Relaxed structures: Mg2CdZn3O6

One point defect at a time was put into Mg2CdZn3O6: O vacancy (site 6 of 6); Cd-on-Mg antisite (site 1 of 2). The perfect cell has 24 atoms. Its lattice was held, and the atoms relaxed.

Mg2CdZn3O6 (Cm), relaxed in PBE (Quantum ESPRESSO):
{"group": "Cm", "cell": {"a": 17.284, "b": 3.314, "c": 5.771, "beta": 109.42}, "sites": [["Cd", "2a", 0.3353, 0, 0.6716], ["Mg", "2a", 0.0012, 0.5, 0.498], ["Mg", "2a", 0.0019, 0, 0.0038], ["O", "2a", 0.1229, 0, 0.1244], ["O", "2a", 0.1247, 0.5, 0.6237], ["O", "2a", 0.2836, 0.5, 0.4257], ["O", "2a", 0.2879, 0, 0.978], ["O", "2a", 0.4596, 0.5, 0.2916], ["O", "2a", 0.4704, 0, 0.8023], ["Zn", "2a", 0.163, 0.5, 0.3267], ["Zn", "2a", 0.1649, 0, 0.8366], ["Zn", "2a", 0.3347, 0.5, 0.1674]]}

A neutral O vacancy (site 6 of 6) in Mg2CdZn3O6 (Cm), 24-atom cell, relaxed in PBE (Quantum ESPRESSO):
23
Lattice="0 -6.6273 0 1.9278 -3.3136 -5.4397 6.7225 -1.6568 5.4308" pbc="T T T"
O 1.922 -6.632 -3.425
O 1.909 -3.309 -3.434
Zn 3.858 -6.631 -2.713
Mg 1.028 -4.972 -2.75
Zn 3.835 -3.31 -2.731
O 4.031 -6.625 -0.752
O 0.765 -4.971 -0.788
O 3.998 -3.316 -0.774
O 0.782 -1.656 -0.764
O 6.739 -8.27 -0.67
O 6.735 -4.983 -0.673
Zn 5.815 -9.94 -0.01
Mg 8.606 -8.279 -0.028
Cd 2.84 -4.975 0.007
Mg 8.6 -4.976 -0.034
Cd 2.845 -1.651 0.006
Zn 5.804 -6.626 0.137
O 5.758 -3.312 2.033
O 2.899 -4.974 2.185
O 2.893 -1.654 2.188
Mg 7.666 -9.94 2.679
Zn 4.829 -8.235 2.727
Zn 4.837 -5.022 2.727

A neutral Cd-on-Mg antisite (site 1 of 2) in Mg2CdZn3O6 (Cm), 24-atom cell, relaxed in PBE (Quantum ESPRESSO):
24
Lattice="0 -6.6273 0 1.9278 -3.3136 -5.4397 6.7225 -1.6568 5.4308" pbc="T T T"
O 1.902 -6.628 -3.42
O 1.943 -3.311 -3.225
Zn 3.878 -9.936 -2.689
Zn 3.819 -6.632 -2.743
O 3.981 -6.642 -0.789
O 6.574 -4.98 -0.751
O 0.866 -4.841 -0.802
O 0.83 -1.78 -0.811
O 6.76 -8.282 -0.67
O 4.04 -3.294 -0.747
Zn 5.828 -9.918 0.01
Mg 8.607 -8.285 -0.001
Zn 5.784 -6.658 -0.014
Cd 2.892 -4.956 0.015
Cd 8.606 -4.961 0.028
Cd 2.839 -1.668 0.001
O 5.776 -6.631 2.016
O 5.783 -3.314 2.027
O 2.913 -4.965 2.192
O 2.872 -1.662 2.169
Mg 7.679 -9.935 2.681
Mg 7.679 -6.631 2.681
Zn 4.801 -1.662 2.698
Zn 4.837 -4.97 2.751
